Zr4N4BrClI2 (Ama2)

This crystal was derived from Hf2N2BrI (Pmm2) by replacing Hf by Zr, then replacing 50% of the Br by Cl in an ordered pattern, then rearranging the Cl and I atoms into a pattern of space group Ama2.

The geometry is from HSE06+D3 (VASP, 520 eV cutoff) under symmetry constraints. Values from r2SCAN+D3(BJ) (VASP) and the machine-learned potential PET-OMat-S+D3(BJ) follow a separate relaxation.

Computing times, on virtual CPUs of a shared Intel Xeon server
Method | k-points | One run
HSE06+D3 (VASP) | 2×2×2 | 29 min on 16 CPUs
r2SCAN+D3(BJ) (VASP) | 3×3×3 | 4.2 min on 8 CPUs
PET-OMat-S+D3(BJ) | n/a | under 1 s on 1 CPU
One run is the wall time to compute the 24-atom cell from scratch, at fixed geometry with those k-points, plus any analysis of its bands, orbitals and charges, which differs between methods. Semilocal runs correct the energies, forces and stresses of HSE06+D3 (VASP) for a coarse k-mesh, and a single run's time leaves them out.

Spin-orbit coupling is left out of the properties listed below, though the crystal holds I. The formation energy's elemental references include the Br2 molecule and the I2 molecule. HSE06+D3 (VASP): In tests on layered crystals, this functional mostly had a layer's own lattice within 1%, but put the layers 2 to 3% too far apart. The HSE06+D3 k-mesh is coarse, which can put its gap about 0.1 eV off.

data_Zr4N4BrClI2
_symmetry_space_group_name_H-M 'Ama2'
_symmetry_Int_Tables_number 40
_cell_length_a 7.277
_cell_length_b 8.171
_cell_length_c 18.738
_cell_angle_alpha 90
_cell_angle_beta 90
_cell_angle_gamma 90
loop_
_atom_site_label
_atom_site_fract_x
_atom_site_fract_y
_atom_site_fract_z
N1 0 0 0.2859
N2 0 0 0.7868
N3 0.25 0.2494 0.3146
N4 0.75 0.249 0.313
I1 0.25 0.2266 0.6298
Br1 0.25 0.2346 0.143
Cl1 0 0 0.4491
I2 0 0 0.9697
Zr1 0.0014 0.2496 0.2534
Zr2 0.75 0.0007 0.3471
Zr3 0.25 0.0004 0.8465

At 0 K, PET-OMat-S+D3(BJ) finds no imaginary vibration at the zone centre. In HSE06+D3 another ordering, of space group C2, lies 7 meV/atom lower.

Method | Band gap (eV) | Formation energy (eV/atom) | Volume per atom (Å³) | Bulk modulus (GPa)
HSE06+D3 | 2.33 | n/a | 23.21 | n/a
r2SCAN+D3(BJ) | 1.81 | −1.945 | 22.83 | n/a
PET-OMat-S+D3(BJ) | n/a | −1.785 | 22.55 | 37

In HSE06+D3 the gap is direct in this ordered cell; the valence edge is mainly I p; the conduction edge is mainly Zr d.